Relaxed structures: Ni8GeSi7

In Ni8GeSi7, every Ni atom was replaced by Co or Pt. Each began in the structure of Ni8GeSi7, and the atoms and the lattice relaxed within its symmetry.

Pt8GeSi7 (Pm), relaxed in r2SCAN (VASP):
{"group": "Pm", "cell": {"a": 5.643, "b": 3.614, "c": 11.983, "beta": 90.05}, "sites": [["Ge", "1a", 0.6807, 0, 0.0428], ["Pt", "1a", 0.4904, 0, 0.3505], ["Pt", "1a", 0.4925, 0, 0.8437], ["Pt", "1a", 0.9909, 0, 0.402], ["Pt", "1a", 0.9983, 0, 0.8981], ["Pt", "1b", 0.0064, 0.5, 0.5965], ["Pt", "1b", 0.0133, 0.5, 0.0982], ["Pt", "1b", 0.5001, 0.5, 0.1603], ["Pt", "1b", 0.5071, 0.5, 0.6518], ["Si", "1a", 0.1785, 0, 0.7072], ["Si", "1a", 0.1813, 0, 0.2099], ["Si", "1a", 0.6782, 0, 0.541], ["Si", "1b", 0.3197, 0.5, 0.957], ["Si", "1b", 0.3211, 0.5, 0.46], ["Si", "1b", 0.8196, 0.5, 0.79], ["Si", "1b", 0.822, 0.5, 0.291]]}

Pt8GeSi7 (Pm), relaxed in PBEsol (VASP):
{"group": "Pm", "cell": {"a": 5.6, "b": 3.615, "c": 11.904, "beta": 90.05}, "sites": [["Ge", "1a", 0.6796, 0, 0.0436], ["Pt", "1a", 0.0026, 0, 0.8995], ["Pt", "1a", 0.4952, 0, 0.3493], ["Pt", "1a", 0.4969, 0, 0.8426], ["Pt", "1a", 0.9957, 0, 0.4032], ["Pt", "1b", 0.002, 0.5, 0.5956], ["Pt", "1b", 0.0093, 0.5, 0.0973], ["Pt", "1b", 0.4963, 0.5, 0.1608], ["Pt", "1b", 0.5026, 0.5, 0.6527], ["Si", "1a", 0.1781, 0, 0.7061], ["Si", "1a", 0.1804, 0, 0.209], ["Si", "1a", 0.678, 0, 0.5422], ["Si", "1b", 0.32, 0.5, 0.956], ["Si", "1b", 0.3211, 0.5, 0.4588], ["Si", "1b", 0.8199, 0.5, 0.7911], ["Si", "1b", 0.8221, 0.5, 0.2922]]}

Pt8GeSi7 (Pm), held on the lattice of Ni8GeSi7, relaxed in r2SCAN (VASP):
{"group": "Pm", "cell": {"a": 5.174, "b": 3.328, "c": 11.216, "beta": 90.04}, "sites": [["Ge", "1a", 0.6646, 0, 0.0404], ["Pt", "1a", 0.0125, 0, 0.4074], ["Pt", "1a", 0.0183, 0, 0.9051], ["Pt", "1a", 0.5127, 0, 0.3449], ["Pt", "1a", 0.5137, 0, 0.839], ["Pt", "1b", 0.4818, 0.5, 0.1623], ["Pt", "1b", 0.4864, 0.5, 0.656], ["Pt", "1b", 0.9859, 0.5, 0.5923], ["Pt", "1b", 0.9924, 0.5, 0.0936], ["Si", "1a", 0.165, 0, 0.7088], ["Si", "1a", 0.1655, 0, 0.2113], ["Si", "1a", 0.6656, 0, 0.5403], ["Si", "1b", 0.3331, 0.5, 0.4603], ["Si", "1b", 0.3343, 0.5, 0.959], ["Si", "1b", 0.834, 0.5, 0.7894], ["Si", "1b", 0.8342, 0.5, 0.2899]]}

Pt8GeSi7 (Pm), held on the lattice of Ni8GeSi7, relaxed in PBEsol (VASP):
{"group": "Pm", "cell": {"a": 5.171, "b": 3.333, "c": 11.124, "beta": 90.05}, "sites": [["Ge", "1a", 0.6641, 0, 0.0414], ["Pt", "1a", 0.0146, 0, 0.4081], ["Pt", "1a", 0.0205, 0, 0.9058], ["Pt", "1a", 0.5149, 0, 0.3443], ["Pt", "1a", 0.5158, 0, 0.8384], ["Pt", "1b", 0.4795, 0.5, 0.1628], ["Pt", "1b", 0.4841, 0.5, 0.6566], ["Pt", "1b", 0.9835, 0.5, 0.5917], ["Pt", "1b", 0.9906, 0.5, 0.0929], ["Si", "1a", 0.1644, 0, 0.7077], ["Si", "1a", 0.1649, 0, 0.2103], ["Si", "1a", 0.6651, 0, 0.5413], ["Si", "1b", 0.3335, 0.5, 0.4593], ["Si", "1b", 0.3351, 0.5, 0.958], ["Si", "1b", 0.8346, 0.5, 0.7905], ["Si", "1b", 0.8347, 0.5, 0.2908]]}
